Computed properties of W2RuCo3 (R-3m)

This crystal was built from Nb2IrCo3 (R-3m) by replacing Ir by Ru, then replacing Nb by W.

How was it computed?
VASP relaxed the cell in r2SCAN, with PBE PAW potentials (Co, Ru_pv, W_sv), a 450 eV cutoff, Gaussian smearing of 0.1 eV. A copy was also relaxed with PBEsol (VASP) and the machine-learned potential PET-OMat-S.

Computing times, on virtual CPUs of a shared Intel Xeon server
Method | k-points | One run
r2SCAN (VASP) | 10×10×10 | not given
PBEsol (VASP) | 10×10×10 | not given
TM (VASP) | 10×10×10 | not given
SCAN (VASP) | 10×10×10 | not given
RPA@PBEsol (VASP) | n/a | not given
PET-OMat-S | n/a | under 1 s on 1 CPU
PBEsol+DMFT (w2dynamics) | 12×12×12 | 14 min on 8 CPUs
One run is the wall time to compute the 6-atom cell from scratch, at fixed geometry with those k-points, plus any analysis of its bands, orbitals and charges, which differs between methods. The RPA's time for a cell covers about twenty starts of its program, on the primitive cell and several k-meshes, which count as one run. DMFT's k-points and times are for primitive cells, which can have fewer atoms, and one run covers its bands and all the iterations of its loop.

A machine-learned potential finds that this structure, once disturbed, distorts and gains at least 27 meV per atom. r2SCAN tends to overstate a metal's moments. Optical values are for the mean permittivity over polarisations, from direct transitions, broadened by 0.1 eV or more, and lack excitons, local fields and phonons. They have a k-mesh of their own (16×16×16), which can leave them a few per cent off. Free electrons have Gaussian fillings of 0.2 eV here, and an assumed damping of 0.1 eV. In tests on known metals, the reflectance of orange or red light was typically 5 points off, but up to 30 in coloured ones such as copper and gold. The spins were started parallel, and another order may lie lower.

Where are the atoms?
data_W2RuCo3
_symmetry_space_group_name_H-M 'R-3m'
_symmetry_Int_Tables_number 166
_cell_length_a 4.694
_cell_length_b 4.694
_cell_length_c 12.153
_cell_angle_alpha 90
_cell_angle_beta 90
_cell_angle_gamma 120
loop_
_atom_site_label
_atom_site_fract_x
_atom_site_fract_y
_atom_site_fract_z
Co1 0 0.5 0.5
W1 0 0 0.3817
Ru1 0 0 0

What does the calculation predict?
Method | Formation energy (eV/atom) | Spin moment per atom (μB) | Volume per atom (Å³) | Reflectance at 589 nm (%)
r2SCAN | 0.129 | 0.87 | 12.89 | 64.2
PBEsol | 0.060 | 0.11 | 12.38 | 66.4
PET-OMat-S | 0.090 | n/a | 12.77 | n/a

It has no band gap in r2SCAN. In GPAW, PBEsol converged to another spin state. All-electron WC in the program Elk has no result, as it failed a test of convergence. Dynamical mean-field theory (PBEsol+DMFT in w2dynamics; U = 7.3 eV and J = 0.88 eV on Co d; U = 4.7 eV and J = 0.62 eV on Ru d) describes the paramagnet at 600 K. Such results depend on U and J. The paramagnet is a Fermi liquid. It has a mass enhancement of 1.5 and no large unscreened d moment.

What is known of its stability?
At 0 K, PET-OMat-S finds it unstable, with imaginary vibration at the zone centre (down to 100i cm⁻¹). In r2SCAN it is unstable against its elements. The RPA's numerical error is about 5 meV per atom in a crystal with a clear gap and 15 in one without, or at times three times that, so it doesn't resolve smaller differences. Its formation energies count from magnetic elements whose own energies can be 0.1 to 0.2 eV per atom off. In RPA@PBEsol (VASP), at the r2SCAN geometry and so with some strain energy, this crystal's formation energy from the elements is 0.158 eV/atom.